Hexagonal Hf3Co3Ge2Si from first principles

This crystal was derived from Ti3Co3Ge2Si (P-6; itself made from TiCoGe by substitution) by replacing Ti by Hf.

We optimised the atoms and lattice with plane-wave PBEsol in VASP, keeping the symmetry. For comparison we relaxed it with the machine-learned potential MACE-MPA-0.

Computing times, on virtual CPUs of a shared server
Method | k-points | One run
PBEsol (VASP) | 6×6×9 | 3.2 min on 2 CPUs
MACE-MPA-0 | n/a | 1 s on 1 CPU
One run is the wall time to compute the 9-atom cell from scratch, at fixed geometry with those k-points, plus any analysis of its bands, orbitals and charges, which differs between methods.

The density of states is a broadened average over interpolated bands, and can be 20% or more from the value at the Fermi level itself. The properties listed below are for a state with no moment on Co.

The crystal is hexagonal (P-6). Its primitive cell in fractional coordinates:
a, b, c = 6.261, 6.261, 3.827 Å; α, β, γ = 90°, 90°, 120°
Si 0 0 0
Hf 0.2343 0.3286 0.5
Hf 0.0943 0.7657 0.5
Hf 0.6714 0.9057 0.5
Co 0.904 0.3237 0
Co 0.4197 0.096 0
Co 0.6763 0.5803 0
Ge 0.3333 0.6667 0
Ge 0.6667 0.3333 0.5

At 0 K, MACE-MPA-0 finds no imaginary vibration in a supercell of 72 atoms.

Method | Formation energy (eV/atom) | Volume per atom (Å³) | Bulk modulus (GPa) | Density of states at E_F (states/eV per atom)
PBEsol | −0.757 | 14.43 | n/a | 0.72
MACE-MPA-0 | −0.696 | 15.03 | 174 | n/a

It has no band gap in PBEsol, and the states at the Fermi level are mainly Co d.